Nb5CrRu10B4 (P4/m)

The starting structure is Materials Project mp-1220514.

VASP relaxed the atoms and the lattice in PBE, with PBE PAW potentials (B, Cr_pv, Nb_pv, Ru_pv), a 520 eV cutoff, Gaussian smearing of 0.1 eV and 3×3×9 k-points along the computed cell's own vectors. The spins are collinear and spin–orbit coupling is left out, so no moment has an orbital part. An atom's moment is the part within a sphere round it, so the atoms' moments needn't add up to the cell's. In a test, such moments on V to Ni lay typically 0.2 to 0.4 μB from measured ordered moments.

Computing times, on virtual CPUs of a shared Intel Xeon server
Method | k-points | Work | Runs | Total CPU time
PBE (VASP) | 3×3×9 | 1 cell of 20 atoms, relaxed | 2 | 49 min
A total includes any relaxation, mostly from another method's geometry, and further runs for band edges, spin states, other properties or references, whose cells and meshes can differ.

The PBE formation energy is against the pure elements, each relaxed by the same method, and has no fitted corrections. In a test on known compounds, such values lay typically 0.05 eV per atom from measured enthalpies, and over 0.18 in one case of ten. It doesn't show whether the crystal is stable against other compounds.

The crystal is tetragonal, P4/m (No. 83), with a = 9.403 Å, c = 2.988 Å. These and the sites are of the conventional cell, and the computed one has 20 atoms.

Element | Site | Position | Spin moment in PBE (μB)
B | 4j | 0.1263, 0.3816, 0 | 0.00
Cr | 1c | 1/2, 1/2, 0 | 1.63
Nb | 4j | 0.3251, 0.1791, 0 | −0.03
Nb | 1a | 0, 0, 0 | 0.01
Ru | 4k | 0.2861, 0.4323, 1/2 | −0.02
Ru | 4k | 0.0728, 0.2204, 1/2 | −0.02
Ru | 2f | 0, 1/2, 1/2 | −0.02

Net spin moment of the 20-atom cell: PBE gives 1.31 μB
Formation energy: PBE gives −0.401 eV/atom
Volume: PBE gives 13.21 Å³ per atom

In PBE the state given has parallel spins, and no gap or one of under 0.1 eV. Its spins started with sizes of 3 μB on Cr. The crystal was relaxed from a start with parallel spins. No other order was tried, so the true one is left open. The relaxation kept the symmetry of the atoms and their starting spins. Any distortions of under 0.02 Å were then averaged out.